Computed properties of BGe2P (I-42d)

This crystal was modelled from BSi2P (I-42d) by replacing Si by Ge.

Method
HSE06: hybrid DFT (our DFT code), gave the structure
r2SCAN: meta-GGA DFT (our DFT code), relaxed for itself
r2SCAN+SOC: meta-GGA DFT (our DFT code), at the HSE06 geometry

Computing times, on virtual CPUs of a shared Intel Xeon server
Method | k-points | One run
HSE06 (our DFT code) | 5×5×5 | 1.7 min on 2 CPUs
r2SCAN (our DFT code) | 7×7×7 | 95 s on 1 CPU
MS-PBEl (VASP) | 7×7×7 | not given
r2SCAN+SOC (our DFT code) | 7×7×7 | 4.4 min on 1 CPU
RPA@r2SCAN (VASP) | n/a | not given
One run is the wall time to compute the 8-atom cell from scratch, at fixed geometry with those k-points, plus any analysis of its bands, orbitals and charges, which differs between methods. Semilocal runs correct the energies, forces and stresses of HSE06 (our DFT code) for a coarse k-mesh, and a single run's time leaves them out. The RPA's time for a cell covers about twenty starts of its program, on the primitive cell and several k-meshes, which count as one run.

The formation energy's elemental references include orthorhombic P.

Properties
Property | HSE06 | r2SCAN | r2SCAN+SOC
Band gap (eV) | 1.00 | 0.63 | 0.60
Formation energy (eV/atom) | −0.016 | −0.022 | n/a
Volume per atom (Å³) | 16.73 | 16.76 | n/a
Harmonic-mean electron mass (m_e) | n/a | 0.307 | n/a
Harmonic-mean hole mass (m_e) | n/a | 0.21 | n/a

In HSE06 the gap is indirect. PBEsol in our DFT code disagrees on the band gap, giving 0.33 eV. WC in the program GPAW disagrees on the band gap, giving 0.34 eV.

Stability
At 0 K, HSE06 finds no imaginary vibration at the zone centre. The RPA's numerical error is about 5 meV per atom in a crystal with a clear gap and 15 in one without, or at times three times that, so it doesn't resolve smaller differences. In RPA@r2SCAN (VASP), at the HSE06 geometry, this crystal's formation energy from the elements is −0.050 eV/atom.

Structure
The crystal is tetragonal (I-42d). Its primitive cell in POSCAR format:
BGe2P
1.0
-2.5635 2.5635 5.091
2.5635 -2.5635 5.091
2.5635 2.5635 -5.091
B Ge P
2 4 2
Direct
0.75 0.25 0.5
0 0 0
0.6735 0.625 0.5485
0.375 0.9235 0.0485
0.0765 0.125 0.4515
0.875 0.3265 0.9515
0.25 0.75 0.5
0.5 0.5 0

Ge has 2 B at 2.08 and 2 P at 2.37 Å.